Relaxed structures: InAl6

The outermost plane of Al on both faces of a (100) film of InAl6 was replaced by Zn, Ga or Sn. The film has 21 atoms in its cell. They relaxed, at the in-plane lattice that an earlier step gave it.

A (100) film of InAl6, about 14 Å thick ({221} on the underlying cubic axes), relaxed in PBEsol (VASP):
21
Lattice="8.9387 0 0 0 2.9241 0 0 0 26.5611" pbc="T T F"
Al 2.72 0 6.551
Al 0.55 1.462 7.33
Al 7.291 0 7.972
In 4.762 1.462 8.137
Al 2.086 0 9.266
Al 8.66 1.462 10.02
Al 6.241 0 10.565
Al 3.699 1.462 11.05
Al 1.29 0 11.96
Al 7.808 1.462 12.632
In 5.236 0 13.281
Al 2.663 1.462 13.929
Al 0.242 0 14.601
Al 6.772 1.462 15.511
Al 4.23 0 15.996
Al 1.811 1.462 16.541
Al 8.385 0 17.295
In 5.709 1.462 18.424
Al 3.18 0 18.589
Al 0.982 1.462 19.231
Al 7.751 0 20.01

A (100) film of InAl6, about 14 Å thick ({221} on the underlying cubic axes), with Zn for the outermost Al, relaxed in PBEsol (VASP):
21
Lattice="8.9387 0 0 0 2.9241 0 0 0 26.4613" pbc="T T F"
Zn 2.764 0 6.552
Al 0.69 1.462 7.229
Al 7.397 0 7.884
In 4.798 1.462 7.993
Al 2.142 0 9.238
Al 8.719 1.462 9.947
Al 6.288 0 10.491
Al 3.768 1.462 10.971
Al 1.314 0 11.9
Al 7.83 1.462 12.568
In 5.236 0 13.231
Al 2.641 1.462 13.893
Al 0.218 0 14.561
Al 6.703 1.462 15.49
Al 4.183 0 15.97
Al 1.752 1.462 16.514
Al 8.329 0 17.223
In 5.673 1.462 18.469
Al 3.074 0 18.578
Al 0.842 1.462 19.232
Zn 7.707 0 19.909

A (100) film of InAl6, about 14 Å thick ({221} on the underlying cubic axes), with Ga for the outermost Al, relaxed in PBEsol (VASP):
21
Lattice="8.9387 0 0 0 2.9241 0 0 0 26.4613" pbc="T T F"
Ga 2.681 0 6.4
Al 0.569 1.462 7.294
Al 7.282 0 7.923
In 4.705 1.462 8.104
Al 2.098 0 9.203
Al 8.666 1.462 9.976
Al 6.238 0 10.513
Al 3.688 1.462 11.021
Al 1.292 0 11.907
Al 7.813 1.462 12.582
In 5.236 0 13.231
Al 2.658 1.462 13.879
Al 0.24 0 14.554
Al 6.783 1.462 15.441
Al 4.233 0 15.949
Al 1.805 1.462 16.485
Al 8.373 0 17.259
In 5.766 1.462 18.357
Al 3.189 0 18.538
Al 0.963 1.462 19.167
Ga 7.79 0 20.061

A (100) film of InAl6, about 14 Å thick ({221} on the underlying cubic axes), with Sn for the outermost Al, relaxed in PBEsol (VASP):
21
Lattice="8.9387 0 0 0 2.9241 0 0 0 26.4613" pbc="T T F"
Sn 2.736 0 5.949
Al 0.596 1.462 7.242
Al 7.323 0 7.936
In 4.719 1.462 8.082
Al 2.145 0 9.124
Al 8.743 1.462 9.958
Al 6.315 0 10.523
Al 3.735 1.462 10.969
Al 1.347 0 11.846
Al 7.856 1.462 12.578
In 5.236 0 13.231
Al 2.615 1.462 13.883
Al 0.185 0 14.615
Al 6.736 1.462 15.492
Al 4.156 0 15.938
Al 1.728 1.462 16.503
Al 8.326 0 17.337
In 5.752 1.462 18.379
Al 3.148 0 18.525
Al 0.936 1.462 19.219
Sn 7.735 0 20.512
